Relaxed structures: Na19Li12Mg

A second Mg atom was put on Na sites at different distances from the first, in Mg-doped Na5Li3. All runs used one cell of 32 atoms, in which the atoms and the lattice relaxed.

Na19Li12Mg (Fm-3m), relaxed in PBEsol (VASP):
{"group": "Fm-3m", "cell": {"a": 15.608}, "sites": [["Li", "24d", 0, 0.25, 0.25], ["Li", "24e", 0, 0, 0.2548], ["Mg", "4b", 0, 0, 0.5], ["Na", "4a", 0, 0, 0], ["Na", "8c", 0.25, 0.25, 0.25], ["Na", "32f", 0.1235, 0.1235, 0.3765], ["Na", "32f", 0.1247, 0.1247, 0.1247]]}

Na19Li12Mg (Fm-3m), relaxed in r2SCAN-L (VASP):
{"group": "Fm-3m", "cell": {"a": 15.445}, "sites": [["Li", "24d", 0, 0.25, 0.25], ["Li", "24e", 0, 0, 0.2528], ["Mg", "4b", 0, 0, 0.5], ["Na", "4a", 0, 0, 0], ["Na", "8c", 0.25, 0.25, 0.25], ["Na", "32f", 0.1216, 0.1216, 0.3784], ["Na", "32f", 0.1248, 0.1248, 0.1248]]}

Na19Li12Mg (Fm-3m), relaxed in LDA (SIESTA):
{"group": "Fm-3m", "cell": {"a": 15.211}, "sites": [["Li", "24d", 0, 0.25, 0.25], ["Li", "24e", 0, 0, 0.2548], ["Mg", "4b", 0, 0, 0.5], ["Na", "4a", 0, 0, 0], ["Na", "8c", 0.25, 0.25, 0.25], ["Na", "32f", 0.1239, 0.1239, 0.3761], ["Na", "32f", 0.1246, 0.1246, 0.1246]]}

Na9Li6Mg (R3m), close pair, relaxed in PBEsol (VASP):
{"group": "R3m", "cell": {"a": 10.926, "c": 26.995}, "sites": [["Li", "9b", 0.0257, 0.5129, 0.0006], ["Li", "9b", 0.1672, 0.3345, 0.5822], ["Li", "9b", 0.1681, 0.3363, 0.8354], ["Li", "9b", 0.1768, 0.3537, 0.0802], ["Mg", "3a", 0, 0, 0.2563], ["Mg", "3a", 0, 0, 0.3724], ["Na", "3a", 0, 0, 0.0004], ["Na", "3a", 0, 0, 0.1279], ["Na", "3a", 0, 0, 0.4972], ["Na", "3a", 0, 0, 0.6255], ["Na", "3a", 0, 0, 0.751], ["Na", "3a", 0, 0, 0.8751], ["Na", "9b", 0.0006, 0.5003, 0.3752], ["Na", "9b", 0.0014, 0.5007, 0.1244], ["Na", "9b", 0.0059, 0.503, 0.8754], ["Na", "9b", 0.1679, 0.3359, 0.9579]]}

Na9Li6Mg (R3m), close pair, relaxed in LDA (SIESTA):
{"group": "R3m", "cell": {"a": 10.65, "c": 26.337}, "sites": [["Li", "9b", 0.0258, 0.5129, 0.0001], ["Li", "9b", 0.1672, 0.3344, 0.5822], ["Li", "9b", 0.1675, 0.3351, 0.8354], ["Li", "9b", 0.1756, 0.3512, 0.0799], ["Mg", "3a", 0, 0, 0.2562], ["Mg", "3a", 0, 0, 0.3738], ["Na", "3a", 0, 0, 0.0009], ["Na", "3a", 0, 0, 0.1279], ["Na", "3a", 0, 0, 0.4984], ["Na", "3a", 0, 0, 0.6263], ["Na", "3a", 0, 0, 0.7521], ["Na", "3a", 0, 0, 0.8756], ["Na", "9b", 0.0011, 0.5006, 0.3753], ["Na", "9b", 0.0025, 0.5013, 0.124], ["Na", "9b", 0.0052, 0.5026, 0.875], ["Na", "9b", 0.1674, 0.3348, 0.9578]]}

Na9Li6Mg (R3m), middle pair, relaxed in PBEsol (VASP):
{"group": "R3m", "cell": {"a": 10.941, "c": 26.935}, "sites": [["Li", "9b", 0.0003, 0.5001, 0.2506], ["Li", "9b", 0.0192, 0.5096, 0.7537], ["Li", "9b", 0.1726, 0.3452, 0.3351], ["Li", "9b", 0.1745, 0.349, 0.8294], ["Mg", "3a", 0, 0, 0.1249], ["Mg", "3a", 0, 0, 0.7457], ["Na", "3a", 0, 0, 0.0011], ["Na", "3a", 0, 0, 0.2475], ["Na", "3a", 0, 0, 0.3752], ["Na", "3a", 0, 0, 0.4997], ["Na", "3a", 0, 0, 0.6245], ["Na", "3a", 0, 0, 0.8706], ["Na", "9b", 0.0024, 0.5012, 0.8753], ["Na", "9b", 0.1669, 0.3338, 0.7092], ["Na", "9b", 0.1675, 0.3351, 0.9588], ["Na", "9b", 0.17, 0.34, 0.4582]]}

Na9Li6Mg (R3m), middle pair, relaxed in LDA (SIESTA):
{"group": "R3m", "cell": {"a": 10.661, "c": 26.257}, "sites": [["Li", "9b", 0.0153, 0.5076, 0.7541], ["Li", "9b", 0.1677, 0.3355, 0.5843], ["Li", "9b", 0.1739, 0.3478, 0.3356], ["Li", "9b", 0.1751, 0.3503, 0.8304], ["Mg", "3a", 0, 0, 0.1235], ["Mg", "3a", 0, 0, 0.7434], ["Na", "3a", 0, 0, 0.2464], ["Na", "3a", 0, 0, 0.3741], ["Na", "3a", 0, 0, 0.4978], ["Na", "3a", 0, 0, 0.6222], ["Na", "3a", 0, 0, 0.8696], ["Na", "3a", 0, 0, 0.9989], ["Na", "9b", 0.0007, 0.5003, 0.8758], ["Na", "9b", 0.1686, 0.3372, 0.9594], ["Na", "9b", 0.1687, 0.3374, 0.7099], ["Na", "9b", 0.1704, 0.3407, 0.4586]]}

Na9Li6Mg (Pm-3m), far pair, relaxed in PBEsol (VASP):
{"group": "Pm-3m", "cell": {"a": 7.767}, "sites": [["Li", "3c", 0, 0.5, 0.5], ["Li", "3d", 0, 0, 0.5], ["Mg", "1a", 0, 0, 0], ["Na", "1b", 0.5, 0.5, 0.5], ["Na", "8g", 0.2463, 0.2463, 0.2463]]}

Na9Li6Mg (Pm-3m), far pair, relaxed in LDA (SIESTA):
{"group": "Pm-3m", "cell": {"a": 7.573}, "sites": [["Li", "3c", 0, 0.5, 0.5], ["Li", "3d", 0, 0, 0.5], ["Mg", "1a", 0, 0, 0], ["Na", "1b", 0.5, 0.5, 0.5], ["Na", "8g", 0.2471, 0.2471, 0.2471]]}
